Computed properties of MgZrIrGa (F-43m)

MgZrIrGa was built from MgZrIrAl (F-43m) by replacing Al by Ga.

The geometry is from r2SCAN (VASP, 450 eV cutoff) under symmetry constraints. Single-point runs followed with G0W0@PBE (VASP).

Computing times, on virtual CPUs of a shared AMD EPYC server
Method | k-points | One run
r2SCAN (VASP) | 8×8×8 | 58 s on 1 CPU
DD-RSH-CAM (VASP) | 5×5×5 | 4.7 min on 8 CPUs
HSE06 (VASP) | 4×4×4 | 2.3 min on 8 CPUs
G0W0@PBE (VASP) | 6×6×6 | 22 min on 16 CPUs
evGW0@r2SCAN (VASP) | 4×4×4 | 12 min on 16 CPUs
RPA@r2SCAN (VASP) | n/a | 43 min on 8 CPUs
One run is the wall time to compute the 4-atom cell from scratch, at fixed geometry with those k-points, plus any analysis of its bands, orbitals and charges, which differs between methods. One run of DD-RSH-CAM (VASP) leaves out the run for its permittivity. Semilocal runs correct the energies, forces and stresses of HSE06 (VASP) for a coarse k-mesh, and a single run's time leaves them out. The RPA's time for a cell covers about twenty starts of its program, on the primitive cell and several k-meshes, which count as one run.

The G0W0@PBE gap is rough, as its basis and k-mesh aren't fully converged. Spin-orbit coupling is left out of the properties listed below, though the crystal holds Ir. For the thermal conductivity, force constants were fitted to randomly displaced supercells, with k-meshes of their own, for the phonons' Boltzmann equation with three-phonon, four-phonon and isotope scattering. The crystal is perfect, ordered and at its 0 K volume, and conduction and scattering by electrons are left out. With r2SCAN or PBEsol, half of about 90 measured crystals came within a fifth and nine in ten within a factor of 2, not counting the softest and most anharmonic, for which no value is given. Heat that tunnels between modes is added, by Wigner's formula. Where no program gave Born charges under r2SCAN, PBEsol's were used, which in eleven tests changed a value by up to 4%. A learned potential lacks long-range dipole forces, and is typically 10 to 25% from DFT.

The crystal is cubic (F-43m). Its primitive cell in extended XYZ format, in Å:
4
Lattice="0 3.2006 3.2006 3.2006 0 3.2006 3.2006 3.2006 0" pbc="T T T"
Mg 0 0 0
Ga 1.6 1.6 1.6
Zr 4.801 4.801 4.801
Ir 3.201 3.201 3.201

Property | r2SCAN | G0W0@PBE
Band gap (eV) | 1.17 | 1.32
Formation energy (eV/atom) | −0.665 | n/a
Volume per atom (Å³) | 16.39 | n/a
Mean lattice thermal conductivity at 300 K (W/(m K)) | 6.42 | n/a

In r2SCAN the gap is indirect; the valence edge is mainly Ir d and Zr d; the conduction edge is mainly Ir d. The self-consistent evGW0@r2SCAN in the program VASP gives a band gap of 1.42 eV. The machine-learned potential PET-OMat-S disagrees on the mean lattice thermal conductivity at 300 K, giving 4.79 W/(m K).

At 0 K, r2SCAN finds no imaginary vibration at the zone centre. The RPA's numerical error is about 5 meV per atom in a crystal with a clear gap and 15 in one without, or at times three times that, so it doesn't resolve smaller differences. In RPA@r2SCAN (VASP), at the r2SCAN geometry, this crystal's formation energy from the elements is −0.617 eV/atom.